Monoclinic MgCdSn2Si4O12 from first principles

MgCdSn2Si4O12 was built from CdSnSi2O6 (C2/c; itself made from SnZnGe2O6 by substitution) by replacing 50% of the Cd by Mg in an ordered pattern.

Method
The geometry is from r2SCAN (VASP, 520 eV cutoff) under symmetry constraints. Single-point runs followed with the hybrid HSE06@PBE (GPAW). Values from PBEsol (VASP) follow a separate relaxation.

Computing times, on virtual CPUs of a shared Intel Xeon server
Method | k-points | One run
r2SCAN (VASP) | 3×3×4 | not given
r2SCAN (GPAW) | 3×3×4 | 12 min on 8 CPUs
PBEsol (VASP) | 3×3×4 | not given
r2SCAN+D3(BJ) (VASP) | 3×3×4 | not given
HSE06@PBE (GPAW) | 2×2×3 | 4.1 min on 6 CPUs
One run is the wall time to compute the 20-atom cell from scratch, at fixed geometry with those k-points, plus any analysis of its bands, orbitals and charges, which differs between methods.

Structure
data_MgCdSn2Si4O12
_symmetry_space_group_name_H-M 'C2'
_symmetry_Int_Tables_number 5
_cell_length_a 10.336
_cell_length_b 9.14
_cell_length_c 5.415
_cell_angle_alpha 90
_cell_angle_beta 105.52
_cell_angle_gamma 90
loop_
_atom_site_label
_atom_site_fract_x
_atom_site_fract_y
_atom_site_fract_z
O1 0.192 0.9787 0.2677
O2 0.1799 0.0184 0.7595
O3 0.1072 0.604 0.382
O4 0.3878 0.9018 0.0749
O5 0.3626 0.2588 0.0675
O6 0.1484 0.2381 0.424
Si1 0.2229 0.9072 0.0103
Si2 0.2279 0.0893 0.5186
Mg1 0 0.6069 0
Cd1 0 0.3983 0.5
Sn1 0 0.2071 0
Sn2 0 0.7949 0.5

Properties
Property | r2SCAN | HSE06@PBE | PBEsol
Band gap (eV) | 3.72 | 4.42 | 3.17
Formation energy (eV/atom) | −2.505 | n/a | −2.369
Volume per atom (Å³) | 12.32 | n/a | 12.28
Harmonic-mean electron mass (m_e) | 0.819 | n/a | 0.743

In r2SCAN the gap is direct; the valence edge is mainly O p and Sn s; the conduction edge is mainly Sn p and O s.

Stability
At 0 K, the machine-learned potential MACE-MPA-0 finds no imaginary vibration in a supercell of 40 atoms. Its r2SCAN energy of mixing from CdSnSi2O6 and MgSnSi2O6 in the C2/c structure is +7 meV/atom.